Relaxed structures from a DFT study of interstitial Mo in Ta3N5 (Cmcm)

They can include metastable forms and reference structures, such as a clean host or a free molecule. Learned potentials proposed many of the starting structures, and made any amorphous part.

A periodic cell (MoN100Ta60, charge +1, atomic moments summing to 0.9 μB), relaxed in r2SCAN:
161
Lattice="5.8084 -5.1308 10.2984 5.8084 -5.1308 -10.2984 13.553 5.1308 0" pbc="T T T"
Ta 15.493 -1.357 -9.675
N 13.56 -1.963 -9.542
N 5.805 -4.677 -9.106
Ta 9.706 -3.126 -7.724
Ta 13.557 -3.103 -7.724
N 11.632 -2.416 -7.724
N 15.492 -2.412 -7.724
N 9.698 -4.649 -6.375
N 13.545 -4.636 -6.373
N 15.513 0.499 -6.372
N 5.807 -4.679 -6.342
N 9.69 -1.964 -5.915
N 13.559 -1.963 -5.906
N 17.425 -1.97 -5.905
N 21.298 -1.977 -5.91
Ta 9.681 -6.503 -5.779
Ta 7.76 -1.368 -5.761
Ta 11.624 -1.362 -5.768
Ta 15.492 -1.357 -5.772
Ta 19.361 -1.394 -5.75
Ta 5.82 -3.781 -4.535
Ta 9.685 -3.759 -4.537
Ta 13.555 -3.753 -4.53
Ta 17.422 -3.753 -4.525
Ta 15.482 1.36 -4.52
N 3.883 -3.152 -4.371
N 7.743 -3.153 -4.396
N 11.617 -3.155 -4.388
N 15.49 -3.152 -4.386
N 19.363 -3.154 -4.383
N 13.556 1.966 -4.391
N 9.684 -5.613 -3.941
N 13.547 -5.607 -3.92
N 7.772 -0.477 -3.934
N 11.622 -0.479 -3.924
N 15.491 -0.481 -3.919
N 19.376 -0.477 -3.901
N 11.624 -7.829 -2.583
Ta 9.688 -7.15 -2.613
Ta 13.555 -7.14 -2.577
N 5.815 -2.698 -2.565
N 9.681 -2.698 -2.574
N 13.553 -2.701 -2.57
N 17.427 -2.699 -2.57
N 21.301 -2.703 -2.579
Ta 7.747 -2.01 -2.572
Ta 11.619 -2.012 -2.578
Ta 15.493 -2.02 -2.569
Ta 19.369 -2.019 -2.562
N 11.618 2.432 -2.579
N 15.492 2.427 -2.569
Ta 13.56 3.112 -2.586
Ta 3.88 -2.021 -2.533
N 9.65 -5.588 -1.286
N 13.577 -5.608 -1.216
N 17.431 -5.61 -1.225
N 21.3 -5.611 -1.23
N 3.877 -0.483 -1.207
N 7.737 -0.476 -1.229
N 11.62 -0.472 -1.232
N 15.494 -0.483 -1.226
N 19.356 -0.483 -1.218
N 9.691 -8.281 -0.776
N 13.551 -8.283 -0.752
N 7.75 -3.155 -0.752
N 15.488 -3.161 -0.757
N 19.364 -3.165 -0.758
N 11.615 -3.147 -0.764
N 9.68 1.979 -0.763
N 13.553 1.978 -0.765
N 3.874 -3.166 -0.748
Ta 11.627 -8.912 -0.616
Ta 5.814 -3.763 -0.614
Ta 9.681 -3.754 -0.635
Ta 17.425 -3.761 -0.618
Ta 21.291 -3.77 -0.629
Ta 13.548 -3.75 -0.62
Ta 7.745 1.377 -0.62
Ta 11.612 1.379 -0.625
Ta 15.489 1.367 -0.617
Ta 9.631 -6.546 0.492
Ta 13.571 -6.498 0.613
Ta 17.433 -6.493 0.619
Ta 3.873 -1.373 0.632
Ta 7.736 -1.353 0.617
Ta 15.493 -1.365 0.617
Ta 19.35 -1.367 0.625
Ta 11.624 -1.349 0.606
Ta 13.553 3.737 0.602
N 15.499 -7.096 0.765
N 11.623 -7.044 0.812
N 5.808 -1.97 0.762
N 13.556 -1.964 0.755
N 17.425 -1.97 0.763
N 21.283 -1.961 0.76
N 9.68 -1.936 0.765
N 11.617 3.16 0.756
N 15.49 3.155 0.762
N 5.812 -4.646 1.229
N 9.8 -4.613 1.219
N 13.484 -4.638 1.24
N 17.427 -4.644 1.226
N 21.323 -4.632 1.223
N 3.889 0.482 1.226
N 7.736 0.495 1.224
N 11.618 0.494 1.223
N 15.484 0.482 1.226
Ta 11.693 -8.344 2.575
N 13.584 -7.63 2.575
N 9.734 -7.49 2.574
Mo 11.016 -5.75 2.58
Ta 5.805 -3.109 2.574
Ta 13.56 -3.081 2.574
Ta 17.432 -3.115 2.574
Ta 21.326 -3.082 2.574
Ta 9.689 -3.013 2.574
N 3.871 -2.433 2.575
N 7.737 -2.41 2.575
N 11.63 -2.383 2.574
N 15.494 -2.43 2.575
N 19.375 -2.447 2.575
Ta 11.614 2.022 2.574
Ta 15.482 2.014 2.575
N 13.55 2.693 2.574
N 5.814 -4.646 3.921
N 9.8 -4.613 3.933
N 13.464 -4.64 3.906
N 17.427 -4.644 3.924
N 11.619 0.494 3.926
N 15.485 0.483 3.923
N 11.621 -7.048 4.34
N 5.807 -1.97 4.387
N 13.556 -1.965 4.394
N 17.424 -1.969 4.386
N 21.282 -1.961 4.389
N 9.68 -1.936 4.384
Ta 7.736 -1.354 4.533
Ta 15.492 -1.365 4.534
Ta 19.349 -1.367 4.525
Ta 11.623 -1.349 4.544
Ta 9.628 -6.547 4.662
Ta 5.814 -3.762 5.763
Ta 9.68 -3.755 5.785
Ta 17.425 -3.761 5.767
Ta 13.547 -3.749 5.768
Ta 15.49 1.367 5.766
N 3.874 -3.164 5.898
N 7.751 -3.154 5.902
N 15.487 -3.162 5.905
N 11.614 -3.147 5.915
N 9.648 -5.588 6.437
N 11.62 -0.472 6.381
N 15.494 -0.483 6.375
N 19.353 -0.483 6.367
N 9.681 -2.697 7.724
N 13.553 -2.702 7.719
Ta 11.62 -2.012 7.728
Ta 15.493 -2.02 7.719
N 19.377 -0.477 9.05
N 11.617 -3.155 9.537
Ta 9.684 -3.758 9.686

A periodic cell (MoN100Ta60, charge +3, atomic moments summing to 0.9 μB), relaxed in r2SCAN:
161
Lattice="5.8084 -5.1308 10.2984 5.8084 -5.1308 -10.2984 13.553 5.1308 0" pbc="T T T"
Ta 15.489 -1.352 -9.673
N 13.556 -1.948 -9.538
N 5.823 -4.634 -9.073
Ta 9.679 -3.078 -7.724
Ta 13.55 -3.088 -7.723
N 11.619 -2.375 -7.723
N 15.488 -2.399 -7.723
N 5.823 -4.634 -6.374
N 9.681 -4.602 -6.364
N 13.54 -4.622 -6.375
N 15.498 0.505 -6.365
N 21.302 -1.983 -5.893
N 9.686 -1.932 -5.905
N 13.555 -1.948 -5.909
N 17.427 -1.946 -5.912
Ta 11.62 -1.353 -5.772
Ta 15.489 -1.352 -5.773
Ta 19.352 -1.354 -5.775
Ta 7.751 -1.346 -5.764
Ta 9.678 -6.445 -5.744
Ta 5.817 -3.743 -4.542
Ta 9.683 -3.721 -4.52
Ta 13.549 -3.736 -4.532
Ta 17.423 -3.743 -4.535
Ta 15.508 1.385 -4.537
N 3.877 -3.143 -4.386
N 7.746 -3.129 -4.377
N 11.621 -3.1 -4.383
N 15.486 -3.13 -4.384
N 19.366 -3.148 -4.4
N 9.685 -5.568 -3.902
N 13.538 -5.592 -3.931
N 7.765 -0.455 -3.912
N 15.493 -0.455 -3.917
N 19.353 -0.466 -3.928
N 11.63 -0.449 -3.893
N 11.616 -7.834 -2.595
Ta 9.687 -7.116 -2.563
Ta 13.568 -7.121 -2.584
N 5.808 -2.702 -2.553
N 9.682 -2.668 -2.558
N 13.563 -2.689 -2.56
N 17.429 -2.654 -2.579
N 21.297 -2.712 -2.592
Ta 3.879 -1.986 -2.585
Ta 7.759 -1.99 -2.564
Ta 15.486 -1.985 -2.593
Ta 19.357 -1.984 -2.6
N 15.488 2.42 -2.556
N 11.621 2.477 -2.57
Ta 11.624 -2.003 -2.543
Ta 13.548 3.147 -2.548
N 17.439 -5.58 -1.255
N 9.697 -5.594 -1.219
N 13.574 -5.586 -1.237
N 21.302 -5.586 -1.231
N 7.73 -0.461 -1.217
N 11.604 -0.461 -1.218
N 3.877 -0.438 -1.247
N 15.38 -0.448 -1.215
N 19.47 -0.45 -1.225
N 9.684 -8.274 -0.762
N 13.554 -8.26 -0.771
N 3.872 -3.122 -0.778
N 9.677 2.001 -0.764
Ta 17.435 -3.789 -0.652
Ta 5.799 -3.718 -0.662
N 7.737 -3.148 -0.743
N 11.62 -3.143 -0.749
N 15.517 -3.096 -0.718
N 19.352 -3.098 -0.73
Ta 15.505 1.414 -0.661
N 13.557 1.983 -0.748
Ta 11.625 -8.873 -0.606
Ta 9.676 -3.743 -0.612
Ta 13.547 -3.748 -0.623
Ta 21.316 -3.746 -0.612
Ta 7.74 1.394 -0.616
Ta 11.614 1.388 -0.614
Ta 9.707 -6.474 0.63
Ta 13.56 -6.477 0.617
Ta 17.429 -6.485 0.625
Ta 15.436 -1.383 0.566
Ta 19.416 -1.38 0.565
Ta 3.871 -1.314 0.596
Ta 7.742 -1.343 0.625
Ta 11.593 -1.342 0.633
Ta 13.544 3.777 0.627
N 5.796 -1.973 0.746
N 15.494 3.148 0.745
N 11.631 -7.094 0.758
N 15.495 -7.063 0.756
N 9.663 -1.946 0.761
N 13.531 -1.924 0.774
N 21.326 -1.937 0.77
N 11.62 3.185 0.764
N 17.431 -1.762 0.91
N 9.687 -4.624 1.228
N 13.537 -4.622 1.215
N 17.437 -4.603 1.182
N 21.306 -4.626 1.217
N 3.872 0.529 1.216
N 7.731 0.509 1.227
N 11.603 0.512 1.227
N 5.525 -4.65 1.283
N 15.795 0.48 1.29
Ta 11.626 -8.225 2.575
N 9.703 -7.535 2.575
N 13.561 -7.524 2.575
Ta 9.666 -3.092 2.575
Ta 13.536 -3.108 2.575
Ta 17.421 -3.108 2.575
Ta 21.31 -3.104 2.575
Ta 5.746 -3.008 2.575
N 15.463 -2.484 2.576
N 19.393 -2.463 2.576
N 7.719 -2.423 2.575
N 11.596 -2.398 2.575
N 3.866 -2.184 2.575
Mo 17.434 -0.216 2.576
Ta 11.616 2.041 2.575
Ta 15.541 2.121 2.575
N 13.569 2.704 2.575
N 5.527 -4.65 3.867
N 9.687 -4.624 3.922
N 13.538 -4.622 3.935
N 11.605 0.512 3.923
N 15.798 0.479 3.861
N 17.436 -4.603 3.967
N 17.432 -1.764 4.243
N 11.63 -7.094 4.393
N 5.795 -1.973 4.404
N 9.663 -1.946 4.388
N 13.531 -1.924 4.377
N 21.326 -1.937 4.38
Ta 9.706 -6.474 4.52
Ta 7.741 -1.343 4.526
Ta 11.592 -1.342 4.518
Ta 15.435 -1.385 4.584
Ta 19.416 -1.38 4.585
Ta 17.436 -3.788 5.801
Ta 5.8 -3.718 5.812
Ta 9.677 -3.743 5.761
Ta 13.548 -3.748 5.773
Ta 15.506 1.413 5.811
N 3.872 -3.122 5.928
N 7.738 -3.147 5.894
N 11.62 -3.142 5.899
N 15.517 -3.096 5.869
N 19.352 -3.098 5.881
N 9.696 -5.594 6.369
N 11.602 -0.461 6.369
N 15.378 -0.448 6.366
N 19.471 -0.449 6.376
N 9.682 -2.669 7.708
N 13.563 -2.689 7.71
Ta 11.625 -2.003 7.694
Ta 15.486 -1.985 7.743
N 19.353 -0.466 9.078
N 11.62 -3.101 9.534
Ta 9.683 -3.722 9.67

A periodic cell (MoN100Ta60, charge +5, atomic moments summing to 0.9 μB), relaxed in r2SCAN:
161
Lattice="5.8084 -5.1308 10.2984 5.8084 -5.1308 -10.2984 13.553 5.1308 0" pbc="T T T"
Ta 15.463 -1.356 -9.659
N 13.539 -1.965 -9.538
N 6.162 -4.656 -8.99
N 9.327 -4.657 -8.992
Mo 7.747 -5.346 -7.718
Ta 13.554 -3.111 -7.724
Ta 9.668 -3.008 -7.725
N 11.604 -2.442 -7.724
N 15.474 -2.423 -7.724
N 6.167 -4.657 -6.457
N 9.321 -4.659 -6.457
N 13.568 -4.641 -6.378
N 15.47 0.498 -6.377
N 7.75 -6.82 -6.196
N 5.803 -2.003 -5.894
N 9.672 -2.003 -5.892
N 13.538 -1.965 -5.91
N 17.405 -1.928 -5.935
Ta 11.624 -1.359 -5.763
Ta 15.461 -1.356 -5.787
Ta 9.754 -6.542 -5.713
Ta 19.293 -1.415 -5.715
Ta 7.74 -1.345 -5.747
Ta 13.549 -3.762 -4.539
Ta 17.426 -3.773 -4.527
Ta 5.823 -3.721 -4.48
Ta 9.665 -3.716 -4.473
N 19.412 -3.093 -4.463
Ta 15.486 1.369 -4.542
N 3.871 -3.158 -4.394
N 11.61 -3.166 -4.406
N 15.502 -3.169 -4.414
N 7.738 -3.133 -4.364
N 13.554 1.995 -4.377
N 19.231 -0.458 -3.954
N 9.814 -5.589 -3.947
N 13.572 -5.611 -3.931
N 7.748 -0.461 -3.908
N 11.609 -0.477 -3.928
N 15.474 -0.483 -3.938
N 11.604 -7.855 -2.563
Ta 13.556 -7.128 -2.59
N 5.795 -2.725 -2.586
N 9.677 -2.719 -2.598
N 13.559 -2.694 -2.595
N 17.448 -2.712 -2.6
N 21.3 -2.671 -2.575
Ta 3.866 -1.98 -2.602
Ta 7.747 -1.996 -2.559
Ta 11.641 -2.011 -2.584
Ta 15.501 -2.037 -2.627
Ta 19.354 -1.985 -2.556
N 15.492 2.459 -2.573
Ta 13.545 3.144 -2.592
Ta 9.675 -7.11 -2.547
N 11.639 2.419 -2.548
N 15.507 -0.49 -1.28
N 9.662 -5.606 -1.229
N 13.557 -5.592 -1.241
N 17.418 -5.608 -1.221
N 21.285 -5.614 -1.211
N 4.002 -0.459 -1.201
N 7.764 -0.48 -1.218
N 11.655 -0.473 -1.237
N 19.353 -0.461 -1.241
N 9.68 -8.289 -0.755
N 13.546 -8.263 -0.785
N 7.742 -3.159 -0.758
N 11.62 -3.147 -0.774
N 15.497 -3.112 -0.768
N 19.362 -3.136 -0.771
Ta 11.631 -8.851 -0.666
N 3.84 -3.09 -0.694
Ta 15.5 1.296 -0.719
N 9.694 1.962 -0.734
N 13.604 2.037 -0.686
Ta 5.827 -3.758 -0.613
Ta 9.688 -3.751 -0.604
Ta 17.43 -3.754 -0.62
Ta 21.294 -3.762 -0.608
Ta 13.555 -3.745 -0.629
Ta 7.74 1.37 -0.611
Ta 11.618 1.359 -0.621
Ta 9.658 -6.498 0.618
Ta 13.549 -6.474 0.598
Ta 17.434 -6.489 0.614
Ta 3.946 -1.409 0.565
Ta 7.783 -1.356 0.634
Ta 11.631 -1.372 0.617
Ta 15.495 -1.398 0.613
Ta 19.358 -1.37 0.621
Ta 13.486 3.718 0.566
N 11.612 -7.132 0.745
N 15.482 -7.131 0.744
N 9.701 -1.982 0.756
N 13.563 -1.961 0.754
N 17.429 -1.967 0.756
N 21.293 -1.962 0.76
N 5.838 -1.933 0.782
N 11.598 3.203 0.787
N 1.942 -1.687 1.052
N 15.5 0.516 1.143
N 9.694 -4.651 1.221
N 5.823 -4.638 1.209
N 13.558 -4.632 1.217
N 17.416 -4.638 1.223
N 21.276 -4.632 1.228
N 7.759 0.49 1.229
N 11.607 0.487 1.213
Ta 11.625 -8.14 2.574
N 9.679 -7.568 2.574
N 13.547 -7.41 2.575
Ta 5.833 -3.134 2.575
Ta 9.695 -3.117 2.575
Ta 13.55 -3.107 2.575
Ta 17.426 -3.11 2.575
Ta 21.28 -3.102 2.574
N 3.901 -2.503 2.575
N 7.772 -2.424 2.575
N 11.631 -2.417 2.575
N 15.494 -2.381 2.575
N 19.354 -2.406 2.575
Ta 15.492 1.888 2.574
Ta 11.601 1.989 2.575
N 13.539 2.612 2.576
N 9.696 -4.652 3.928
N 5.824 -4.638 3.941
N 13.559 -4.633 3.932
N 17.415 -4.639 3.927
N 11.607 0.487 3.938
N 15.501 0.516 4.007
N 9.7 -1.983 4.394
N 13.563 -1.962 4.395
N 17.428 -1.967 4.393
N 21.293 -1.962 4.389
N 5.839 -1.933 4.367
Ta 9.658 -6.498 4.532
Ta 7.782 -1.356 4.516
Ta 11.63 -1.372 4.534
Ta 15.494 -1.398 4.538
Ta 19.357 -1.369 4.529
Ta 5.828 -3.759 5.763
Ta 9.689 -3.752 5.754
Ta 17.43 -3.754 5.769
Ta 13.555 -3.746 5.778
N 3.841 -3.089 5.844
N 7.743 -3.159 5.907
N 11.621 -3.148 5.924
N 15.498 -3.112 5.918
Ta 15.499 1.296 5.867
N 9.661 -5.607 6.378
N 11.654 -0.474 6.387
N 15.505 -0.489 6.43
N 19.351 -0.462 6.391
N 9.677 -2.718 7.747
N 13.559 -2.695 7.745
Ta 11.64 -2.012 7.735
Ta 15.501 -2.038 7.778
N 19.234 -0.458 9.104
Ta 9.664 -3.717 9.626
N 11.609 -3.166 9.556

A periodic cell (MoN50Ta30), relaxed in r2SCAN:
81
Lattice="0 -10.2616 0 0 0 10.2984 -9.6807 -5.1308 0" pbc="T T T"
Ta -3.943 -11.654 0.533
Ta -7.772 -11.604 0.609
Ta -5.84 -6.46 0.634
Ta -1.955 -6.486 0.594
Ta -0.031 -1.336 0.665
N -5.853 -12.197 0.76
N -7.767 -7.065 0.785
N -0.024 -7.057 0.754
N -3.9 -7.041 0.77
N -1.958 -1.898 0.826
N -7.723 -9.762 1.222
N -3.762 -9.714 1.224
N -0.078 -9.721 1.245
N -5.819 -4.602 1.227
N -1.974 -4.647 1.198
Ta -5.818 -13.317 2.58
N -7.754 -12.686 2.582
Mo -2.536 -10.877 2.59
Ta -7.733 -8.256 2.578
Ta -0.013 -8.18 2.578
Ta -3.864 -8.125 2.579
N -9.657 -7.706 2.578
N -5.815 -7.498 2.582
N -1.948 -7.487 2.579
Ta -1.886 -3.187 2.58
N -3.865 -2.336 2.581
N -7.721 -9.762 3.938
N -3.74 -9.711 3.947
N -0.097 -9.724 3.908
N -5.834 -4.602 3.937
N -1.975 -4.652 3.959
N -1.963 -1.907 4.342
N -5.853 -12.194 4.397
N -7.769 -7.066 4.372
N -0.025 -7.061 4.407
N -3.901 -7.041 4.391
Ta -5.841 -6.463 4.527
Ta -0.033 -1.337 4.495
Ta -3.948 -11.659 4.641
Ta -7.774 -11.603 4.553
Ta -1.958 -6.487 4.576
Ta -1.953 -3.738 5.748
Ta -7.776 -8.856 5.77
Ta -3.909 -8.871 5.774
Ta -0.035 -8.866 5.771
Ta -5.853 -3.749 5.785
N -7.775 -13.398 5.92
N -5.833 -8.255 5.906
N -1.961 -8.252 5.924
N -3.9 -3.13 5.925
N -0.025 -3.129 5.907
N -7.79 -10.711 6.384
N -3.944 -10.699 6.426
N -5.838 -5.586 6.387
N -1.943 -5.566 6.404
N -0.022 -0.462 6.357
N -5.842 -12.936 7.733
Ta -3.883 -12.259 7.736
Ta -7.766 -12.247 7.731
N -7.769 -7.808 7.732
N -3.897 -7.795 7.731
N -0.024 -7.805 7.728
Ta -5.828 -7.125 7.731
Ta -1.955 -7.119 7.73
N -1.957 -2.652 7.727
Ta -0.024 -1.984 7.728
N -3.926 -10.699 9.042
N -7.785 -10.711 9.074
N -5.844 -5.585 9.073
N -1.953 -5.569 9.056
N -0.028 -0.462 9.097
N -7.776 -13.401 9.544
N -1.96 -8.247 9.539
N -3.894 -3.127 9.539
N -5.833 -8.257 9.559
N -0.029 -3.128 9.554
Ta -7.777 -8.854 9.684
Ta -3.907 -8.866 9.686
Ta -0.035 -8.868 9.679
Ta -5.854 -3.743 9.675
Ta -1.953 -3.745 9.699

A periodic cell (MoN50Ta30, charge +6), relaxed in HSE06:
81
Lattice="0 -10.2616 0 0 0 10.2984 -9.6807 -5.1308 0" pbc="T T T"
Ta -7.741 -11.669 0.598
Ta -3.87 -11.643 0.597
Ta -5.72 -6.559 0.587
Ta -1.934 -6.51 0.606
Ta -0.085 -1.428 0.584
N -9.675 -12.289 0.736
N -5.814 -12.281 0.738
N -3.854 -7.083 0.772
N -1.951 -1.943 0.777
N -7.74 -9.736 1.101
N -3.852 -9.786 1.183
N -7.742 -6.72 1.204
N -1.952 -4.653 1.182
N -9.336 -14.932 1.31
N -6.14 -4.668 1.301
Ta -5.793 -13.298 2.553
N -7.749 -12.59 2.562
Ta -7.761 -8.455 2.56
Ta -3.872 -8.318 2.563
Ta -0.024 -8.162 2.553
N -5.776 -7.696 2.574
N -1.922 -7.552 2.563
Mo -7.751 -5.369 2.622
Ta -1.949 -3.187 2.565
N -0.028 -2.585 2.576
N -3.889 -2.458 2.564
N -9.307 -14.942 3.814
N -6.178 -4.684 3.81
N -3.852 -9.788 3.95
N -7.723 -9.742 4.026
N -7.746 -6.743 3.972
N -1.942 -4.655 3.956
N -9.672 -12.31 4.389
N -5.818 -12.306 4.393
N -3.845 -7.081 4.359
N -1.963 -1.946 4.359
Ta -7.742 -11.68 4.533
Ta -3.882 -11.645 4.534
Ta -1.925 -6.516 4.529
Ta -5.707 -6.576 4.553
Ta -0.103 -1.445 4.557
Ta -9.678 -13.992 5.805
Ta -3.877 -8.923 5.768
N -9.618 -8.219 5.819
N -5.86 -8.218 5.827
Ta -1.928 -3.794 5.777
Ta -5.806 -3.729 5.808
N -7.74 -13.369 5.901
Ta -7.744 -8.99 5.885
N -1.942 -8.299 5.898
N -3.857 -3.172 5.898
N -5.706 -5.6 6.316
N -0.097 -0.471 6.319
N -7.764 -10.778 6.41
N -3.932 -10.757 6.37
N -1.88 -5.625 6.374
N -9.678 -13.062 7.716
N -5.798 -13.056 7.712
Ta -7.734 -12.337 7.716
Ta -3.829 -12.285 7.721
N -7.74 -7.804 7.713
N -3.907 -7.824 7.716
Ta -1.963 -7.155 7.718
Ta -5.787 -7.075 7.717
N -1.887 -2.693 7.717
Ta 0.001 -1.942 7.719
N -7.742 -10.779 9.02
N -3.918 -10.751 9.058
N -5.705 -5.599 9.109
N -1.882 -5.621 9.057
N -0.088 -0.47 9.112
N -7.738 -13.371 9.533
Ta -7.742 -8.985 9.527
N -1.943 -8.298 9.539
N -3.856 -3.165 9.537
Ta -9.679 -13.993 9.646
N -9.615 -8.216 9.61
N -5.867 -8.214 9.604
Ta -5.809 -3.737 9.648
Ta -3.88 -8.913 9.665
Ta -1.924 -3.788 9.658

A periodic cell (MoN50Ta30, charge +5, net moment 1 μB), relaxed in HSE06:
81
Lattice="0 -10.2616 0 0 0 10.2984 -9.6807 -5.1308 0" pbc="T T T"
Ta -7.738 -11.643 0.604
Ta -3.87 -11.634 0.603
Ta -5.739 -6.557 0.568
Ta -1.928 -6.502 0.612
Ta -0.061 -1.424 0.566
N -9.67 -12.283 0.74
N -5.814 -12.282 0.739
N -3.85 -7.081 0.774
N -1.952 -1.944 0.776
N -7.737 -9.738 1.13
N -7.741 -6.821 1.065
N -3.861 -9.778 1.192
N -1.94 -4.644 1.191
N -9.305 -14.926 1.302
N -6.175 -4.665 1.298
Ta -9.679 -13.286 2.564
Ta -5.812 -13.292 2.564
N -7.745 -12.517 2.567
Ta -7.757 -8.374 2.566
Ta -3.871 -8.282 2.566
N -5.783 -7.63 2.568
N -1.914 -7.558 2.565
Mo -7.744 -5.348 2.578
Ta -1.947 -3.15 2.566
N -3.894 -2.458 2.566
N -0.019 -2.513 2.57
N -9.305 -14.931 3.828
N -6.178 -4.672 3.825
N -3.858 -9.778 3.943
N -1.93 -4.645 3.946
N -7.723 -9.74 4.007
N -7.742 -6.825 4.081
N -9.67 -12.29 4.391
N -5.815 -12.289 4.395
N -3.848 -7.08 4.356
N -1.956 -1.946 4.359
Ta -7.739 -11.648 4.53
Ta -3.872 -11.633 4.531
Ta -1.929 -6.504 4.526
Ta -5.738 -6.56 4.567
Ta -0.066 -1.426 4.568
Ta -9.668 -13.984 5.798
Ta -7.742 -8.954 5.848
Ta -3.866 -8.908 5.763
N -9.632 -8.214 5.845
N -5.841 -8.214 5.849
Ta -1.933 -3.779 5.768
Ta -5.81 -3.721 5.8
N -7.738 -13.356 5.912
N -1.932 -8.289 5.896
N -3.861 -3.163 5.898
N -5.696 -5.586 6.329
N -0.099 -0.455 6.33
N -7.757 -10.74 6.409
N -3.912 -10.746 6.366
N -1.895 -5.615 6.37
N -9.675 -13.036 7.717
N -5.799 -13.032 7.715
Ta -7.732 -12.301 7.716
Ta -3.827 -12.274 7.72
N -7.736 -7.777 7.718
N -3.891 -7.822 7.717
Ta -9.677 -7.076 7.717
Ta -5.782 -7.076 7.716
Ta -1.957 -7.142 7.717
N -1.898 -2.689 7.717
N -7.741 -10.741 9.027
N -3.905 -10.744 9.063
N -5.692 -5.585 9.101
N -1.89 -5.614 9.063
N -0.097 -0.455 9.102
N -7.737 -13.357 9.52
N -1.934 -8.291 9.542
N -3.861 -3.159 9.538
Ta -9.67 -13.983 9.639
Ta -7.74 -8.954 9.577
N -9.632 -8.213 9.589
N -5.845 -8.212 9.586
Ta -5.814 -3.724 9.64
Ta -3.866 -8.904 9.67
Ta -1.934 -3.777 9.665

A periodic cell (MoN50Ta30, charge +4, net moment 2 μB), relaxed in HSE06:
81
Lattice="0 -10.2616 0 0 0 10.2984 -9.6807 -5.1308 0" pbc="T T T"
Ta -7.738 -11.647 0.607
Ta -3.858 -11.632 0.599
Ta -5.754 -6.535 0.586
Ta -1.941 -6.5 0.607
Ta -0.043 -1.403 0.587
N -9.677 -12.269 0.745
N -5.808 -12.266 0.743
N -3.857 -7.091 0.767
N -1.944 -1.951 0.771
N -7.737 -9.747 1.135
N -7.739 -6.834 1.051
N -3.852 -9.781 1.192
N -1.952 -4.647 1.19
N -9.377 -14.913 1.287
N -6.104 -4.652 1.282
Ta -5.785 -13.279 2.565
N -7.746 -12.569 2.567
Ta -7.755 -8.356 2.565
Ta -3.886 -8.286 2.566
Ta -0.03 -8.141 2.565
N -5.776 -7.671 2.568
N -1.929 -7.537 2.566
Mo -7.744 -5.277 2.574
Ta -1.935 -3.152 2.566
N -0.025 -2.557 2.568
N -3.881 -2.437 2.566
N -9.372 -14.915 3.847
N -6.103 -4.657 3.848
N -3.845 -9.782 3.943
N -1.948 -4.648 3.947
N -7.725 -9.749 4.001
N -7.741 -6.841 4.095
N -9.678 -12.273 4.386
N -5.809 -12.27 4.39
N -3.857 -7.092 4.365
N -1.947 -1.955 4.363
Ta -7.74 -11.65 4.529
Ta -3.859 -11.632 4.535
Ta -5.755 -6.538 4.548
Ta -1.943 -6.502 4.531
Ta -0.045 -1.406 4.547
Ta -9.675 -13.993 5.789
Ta -7.742 -8.957 5.84
Ta -3.873 -8.901 5.761
Ta -1.926 -3.772 5.765
Ta -5.804 -3.731 5.788
N -7.737 -13.365 5.906
N -1.934 -8.289 5.899
N -9.633 -8.222 5.851
N -5.841 -8.223 5.858
N -3.86 -3.162 5.901
N -5.721 -5.592 6.335
N -0.077 -0.462 6.333
N -7.756 -10.747 6.405
N -3.911 -10.744 6.368
N -1.894 -5.611 6.372
N -9.674 -13.031 7.716
N -5.799 -13.026 7.716
Ta -7.73 -12.309 7.716
Ta -3.83 -12.274 7.718
N -7.737 -7.791 7.718
N -3.888 -7.82 7.717
Ta -9.671 -7.089 7.718
Ta -5.788 -7.091 7.715
Ta -1.952 -7.142 7.717
N -1.901 -2.685 7.718
N -7.74 -10.749 9.03
N -3.902 -10.742 9.062
N -5.719 -5.591 9.096
N -1.891 -5.611 9.061
N -0.068 -0.461 9.098
N -7.738 -13.366 9.527
N -1.935 -8.29 9.537
N -3.859 -3.16 9.536
Ta -9.677 -13.991 9.645
Ta -7.74 -8.957 9.585
N -9.632 -8.222 9.583
N -5.844 -8.221 9.58
Ta -5.806 -3.731 9.643
Ta -3.874 -8.898 9.672
Ta -1.926 -3.771 9.666
